Relaxed structures: Fe12B5Si

One point defect at a time was put into Fe12B5Si: Fe vacancy (3-fold site); B-on-Fe antisite (3-fold site). The perfect cell has 36 atoms. Its lattice was held, and the atoms relaxed.

A neutral Fe vacancy (3-fold site) in Fe12B5Si (Immm), 36-atom cell, spin-polarized, relaxed in r2SCAN:
35
Lattice="0 -6.8307 0 -6.5527 0 0 0 0 -7.7764" pbc="T T T"
Fe -1.446 -4.673 -7.747
Fe -1.446 -2.157 -7.747
B -6.53 -3.415 -6.866
Fe -4.564 0 -6.44
Fe -1.971 0 -6.417
Fe -3.282 -4.798 -5.909
Fe -3.282 -2.033 -5.909
Fe -6.515 -5.436 -5.761
Fe -6.515 -1.395 -5.761
Fe -1.276 -3.415 -5.262
Fe -5.24 -3.415 -5.208
B -3.278 0 -4.794
Fe -4.749 -5.571 -3.888
Fe -1.802 -5.556 -3.89
B -0.053 -4.334 -3.856
Si -3.187 -3.415 -3.854
B -0.053 -2.496 -3.856
Fe -4.749 -1.26 -3.888
Fe -1.802 -1.275 -3.89
B -6.549 0 -3.882
B -3.261 0 -2.987
Fe -5.302 -3.415 -2.541
Fe -0.064 -5.389 -2.016
Fe -0.064 -1.442 -2.016
Fe -3.314 -4.766 -1.881
Fe -3.314 -2.065 -1.881
Fe -4.57 0 -1.37
Fe -1.969 0 -1.376
B -0.017 -3.415 -0.934
B -3.241 -3.415 -0.062
B -3.26 -5.884 -0.015
Fe -5.083 -4.677 -0.016
Fe -5.083 -2.153 -0.016
B -3.26 -0.946 -0.015
Si -6.55 0 -0.022

A neutral Fe vacancy (3-fold site) in Fe12B5Si (Immm), 36-atom cell, spin-polarized, relaxed in PBEsol (doubtful):
35
Lattice="0 -6.5477 0 -6.6117 0 0 0 0 -7.2447" pbc="T T T"
B -3.313 -5.597 -7.233
Fe -1.453 -4.498 -7.224
Fe -1.453 -2.05 -7.224
B -3.313 -0.951 -7.233
Si -0.001 0 -7.228
B -6.602 -3.274 -6.423
Fe -4.632 0 -5.91
Fe -1.989 0 -5.911
Fe -3.306 -4.505 -5.552
Fe -3.306 -2.042 -5.552
Fe -6.608 -5.306 -5.297
Fe -6.608 -1.241 -5.297
Fe -5.287 -3.274 -4.955
Fe -1.291 -3.274 -4.954
B -3.32 0 -4.483
Fe -4.788 -5.327 -3.613
Fe -1.837 -5.328 -3.623
B -0.028 -4.193 -3.606
Si -3.228 -3.274 -3.608
B -0.028 -2.355 -3.606
Fe -4.788 -1.221 -3.613
Fe -1.837 -1.219 -3.623
B -6.598 0 -3.616
B -3.309 0 -2.759
Fe -5.289 -3.274 -2.303
Fe -0.031 -5.27 -1.921
Fe -0.031 -1.278 -1.921
Fe -3.254 -4.512 -1.696
Fe -3.254 -2.035 -1.696
Fe -4.636 0 -1.335
Fe -1.984 0 -1.324
B -0.087 -3.274 -0.97
Fe -5.151 -4.481 -0.025
B -3.287 -3.274 -0.006
Fe -5.151 -2.066 -0.025

A neutral B-on-Fe antisite (3-fold site) in Fe12B5Si (Immm), 36-atom cell, spin-polarized, relaxed in r2SCAN:
36
Lattice="0 -6.8307 0 -6.5527 0 0 0 0 -7.7764" pbc="T T T"
Fe -1.392 -4.76 -7.679
Fe -1.392 -2.071 -7.679
B -6.501 -3.415 -6.899
Fe -4.549 0 -6.474
Fe -1.974 0 -6.415
Fe -3.299 -4.793 -5.949
Fe -3.299 -2.037 -5.949
Fe -6.478 -5.452 -5.771
Fe -6.478 -1.379 -5.771
Fe -5.224 -3.415 -5.25
Fe -1.272 -3.415 -5.32
B -3.286 0 -4.82
Fe -1.793 -5.555 -3.952
Fe -1.793 -1.276 -3.952
Fe -4.745 -5.561 -3.906
B -0.036 -4.328 -3.91
Si -3.174 -3.415 -3.891
B -0.036 -2.503 -3.91
Fe -4.745 -1.27 -3.906
B -6.52 0 -3.807
B -3.255 0 -3.024
Fe -5.268 -3.415 -2.575
Fe -0.137 -5.354 -2.053
Fe -0.137 -1.477 -2.053
Fe -3.194 -4.799 -1.935
Fe -3.194 -2.032 -1.935
B -1.77 -3.415 -1.409
Fe -4.598 0 -1.427
Fe -1.967 0 -1.399
B -0.077 -3.415 -0.958
B -3.159 -3.415 -0.17
B -3.262 -5.884 -0.051
Fe -5.072 -4.676 -0.063
Fe -5.072 -2.154 -0.063
B -3.262 -0.947 -0.051
Si -6.538 0 -0.047

A neutral B-on-Fe antisite (3-fold site) in Fe12B5Si (Immm), 36-atom cell, spin-polarized, relaxed in PBEsol:
36
Lattice="0 -6.5477 0 -6.6117 0 0 0 0 -7.2447" pbc="T T T"
Fe -1.457 -4.506 -7.195
Fe -1.457 -2.042 -7.195
B -6.591 -3.274 -6.427
Fe -4.621 0 -5.928
Fe -1.981 0 -5.919
Fe -3.301 -4.51 -5.567
Fe -3.301 -2.038 -5.567
Fe -6.595 -5.32 -5.327
Fe -6.595 -1.228 -5.327
Fe -5.275 -3.274 -4.986
Fe -1.288 -3.274 -4.98
B -3.309 0 -4.499
B -6.602 -4.202 -3.66
B -6.602 -2.346 -3.66
Fe -4.777 -5.327 -3.63
Fe -1.819 -5.324 -3.634
Si -3.239 -3.274 -3.638
Fe -4.777 -1.22 -3.63
Fe -1.819 -1.224 -3.634
B -6.565 0 -3.622
B -3.307 0 -2.775
Fe -5.237 -3.274 -2.331
Fe -0.036 -5.23 -1.958
Fe -0.036 -1.318 -1.958
Fe -3.247 -4.505 -1.72
Fe -3.247 -2.042 -1.72
B -1.651 -3.274 -1.619
Fe -4.648 0 -1.362
Fe -1.983 0 -1.341
B -0.02 -3.274 -0.948
B -3.309 -5.593 -0.018
Fe -5.146 -4.492 -0.042
B -3.323 -3.274 -0.011
Fe -5.146 -2.056 -0.042
B -3.309 -0.954 -0.018
Si -0.005 0 -0.028
